BaPdLiGa (R3m)

This crystal was modelled from BaPdCuGa (R3m) by replacing Cu by Li.

Method
Our DFT code relaxed the cell in r2SCAN, with our DFT code's soft PAW datasets, plane waves to 500 eV, Gaussian smearing of 0.1 eV. A copy was also relaxed with PBEsol (our DFT code), the machine-learned potential SevenNet-0 and optPBE-vdW (VASP).

Computing times, on virtual CPUs of a shared AMD EPYC server
Method | k-points | One run
r2SCAN (our DFT code) | 9×9×9 | 64 s on 1 CPU
PBEsol (our DFT code) | 9×9×9 | 40 s on 1 CPU
optPBE-vdW (VASP) | 9×9×9 | not given
r2SCAN+SOC (VASP) | 9×9×9 | not given
TPSS (VASP) | 9×9×9 | not given
SevenNet-0 | n/a | under 1 s on 1 CPU
One run is the wall time to compute the 4-atom cell from scratch, at fixed geometry with those k-points, plus any analysis of its bands, orbitals and charges, which differs between methods.

The Fermi velocity is from interpolated bands, which at times puts it 10 to 20% too low. optPBE-vdW is a nonlocal van der Waals functional whose exchange was fitted to molecular dimers. The density of states is a broadened average over interpolated bands, and can be 20% or more from the value at the Fermi level itself.

Properties
Property | r2SCAN | PBEsol | SevenNet-0 | optPBE-vdW
Formation energy (eV/atom) | −0.533 | −0.496 | −0.560 | −0.530
Volume per atom (Å³) | 24.59 | 23.69 | 24.53 | 25.07
Bulk modulus (GPa) | 42 | 43 | 39 | n/a
Density of states at E_F (states/eV per atom) | 0.72 | 0.76 | n/a | 0.79
Shear modulus (GPa) | 13 | 14 | 13 | n/a
Debye temperature from elasticity (K) | 176 | 183 | 175 | n/a
Highest phonon at Γ (cm⁻¹) | n/a | 371 | 321 | n/a
Mean Fermi velocity (10⁵ m/s) | 3.6 | 3.3 | n/a | 3.3

It has no band gap in r2SCAN.

Stability
At 0 K, PBEsol finds no imaginary vibration at the zone centre.

Structure
{"space_group": "R3m (No. 160, hexagonal axes)", "abc_angstrom": [4.484, 4.484, 16.95], "angles": [90, 90, 120], "sites": [["Li", "3a", 0, 0, 0.812], ["Ga", "3a", 0, 0, 0.5138], ["Pd", "3a", 0, 0, 0.1875], ["Ba", "3a", 0, 0, 0.9943]]}